Computed properties of CaHfPd10 (P6/mmm)

The starting structure is that of LaPt5 (P6/mmm), with Pt replaced by Pd and La replaced by equal parts of Ca and Hf in one ordered arrangement.

Structure relaxed by PBEsol in the program VASP. Relaxed separately: the machine-learned potential PET-OMat-S.

Computing times, on virtual CPUs of a shared server
Method | k-points | One run
PBEsol (VASP) | 7×7×3 | 3.3 min on 1 CPU
revTPSS (VASP) | 7×7×3 | 4.5 min on 2 CPUs
PET-OMat-S | n/a | under 1 s on 1 CPU
One run is the wall time to compute the 12-atom cell from scratch, at fixed geometry with those k-points, plus any analysis of its bands, orbitals and charges, which differs between methods.

A machine-learned potential finds that this structure, once disturbed, distorts and gains at least 177 meV per atom. The density of states is a broadened average over interpolated bands, and can be 20% or more from the value at the Fermi level itself.

Hexagonal, P6/mmm (No. 191), with a = 5.136 Å, c = 8.886 Å
Ca 1a (0, 0, 0)
Pd 2c (1/3, 2/3, 0), 6i (0, 1/2, 0.252), 2d (1/3, 2/3, 1/2)
Hf 1b (0, 0, 1/2)

Property | Method and value
Formation energy (eV/atom) | PBEsol gives −0.278, PET-OMat-S gives −0.296
Volume per atom (Å³) | PBEsol gives 16.91, PET-OMat-S gives 17.74
Bulk modulus (GPa) | PET-OMat-S gives 134
Density of states within 0.4 eV of E_F (states/eV per atom) | PBEsol gives 0.75

It has no band gap in PBEsol, and the states at the Fermi level are mainly Pd d.

At 0 K, PET-OMat-S finds it unstable, with imaginary vibration at the zone centre (down to 63i cm⁻¹).